Trigonal Ag2SrCdCl6 from first principles

This crystal was modelled from Na2PbCdCl6 (R3) by replacing Na by Ag, then replacing Pb by Sr.

The geometry is from HSE06 (our DFT code, 420 eV cutoff) under symmetry constraints. Single-point runs followed with G0W0@r2SCAN (VASP). Values from r2SCAN (our DFT code) and the machine-learned potential MACE-MPA-0 follow a separate relaxation.

Computing times, on virtual CPUs of a shared AMD EPYC server
Method | k-points | One run
HSE06 (our DFT code) | 5×5×5 | 54 s on 6 CPUs
r2SCAN (our DFT code) | 5×5×5 | 78 s on 1 CPU
SCAN (GPAW) | 5×5×5 | not given
MS1 (VASP) | 5×5×5 | not given
DD-r2SCANH (VASP) | 3×3×3 | not given
G0W0@r2SCAN (VASP) | 2×2×2 | not given
evGW0@r2SCAN (VASP) | 2×2×2 | not given
G0W0+BSE (VASP) | 5×5×5 | not given
MACE-MPA-0 | n/a | under 1 s on 1 CPU
One run is the wall time to compute the 10-atom cell from scratch, at fixed geometry with those k-points, plus any analysis of its bands, orbitals and charges, which differs between methods. One run of DD-r2SCANH (VASP) leaves out the run for its permittivity. The time of a method with +BSE in its name includes its semilocal bands and screening, but not the run whose gap it borrows.

The G0W0@r2SCAN gap is rough, as its basis and k-mesh aren't fully converged.

The crystal is trigonal, R3 (No. 146, hexagonal axes), with a = 6.990 Å, c = 18.829 Å. Its sites are Ag 3a (0, 0, 0.9953), 3a (0, 0, 0.4897); Cl 9b (0.0349, 0.6579, 0.2713), 9b (0.3302, 0.0180, 0.0988); Cd 3a (0, 0, 0.6958); Sr 3a (0, 0, 0.1988). Sr has 6 Cl at 2.87 to 2.93 Å; Cd has 6 Cl at 2.63 to 2.68 Å; Ag has 6 Cl at 2.66 to 2.98 Å.

At 0 K, HSE06 finds no imaginary vibration at the zone centre.

Band gap (eV): HSE06 gives 3.76, G0W0@r2SCAN gives 4.38, r2SCAN gives 2.69
Formation energy (eV/atom): HSE06 gives −1.396, r2SCAN gives −1.494, MACE-MPA-0 gives −1.342
Volume per atom (Å³): HSE06 gives 26.55, r2SCAN gives 26.02, MACE-MPA-0 gives 27.09
Bulk modulus (GPa): MACE-MPA-0 gives 35
Harmonic-mean electron mass (m_e): r2SCAN gives 0.372
Shear modulus (GPa): MACE-MPA-0 gives 6
Debye temperature from elasticity (K): MACE-MPA-0 gives 144

In HSE06 the gap is direct. The self-consistent evGW0@r2SCAN in the program VASP gives a band gap of 4.71 eV. Excitons were added by the Bethe-Salpeter equation (G0W0+BSE, in VASP), on r2SCAN bands moved rigidly to the gap of G0W0@r2SCAN. In tests, such excitons' binding energies lay 10 to 90% above those of published calculations. The ions are held still. In a polar crystal their screening weakens the real binding, at times severalfold if it is well under 1 eV. The equation's k-mesh and limited bands can put its refractive index 5% off, or 10% near the absorption edge. Too narrow a borrowed gap puts the excitons too low by as much, and an index too high. In G0W0+BSE, the lowest direct exciton's binding energy is 0.64 eV and the mean refractive index at 589 nm is 1.84. The binding energy counts from the smallest direct gap, and that exciton is dark or weak.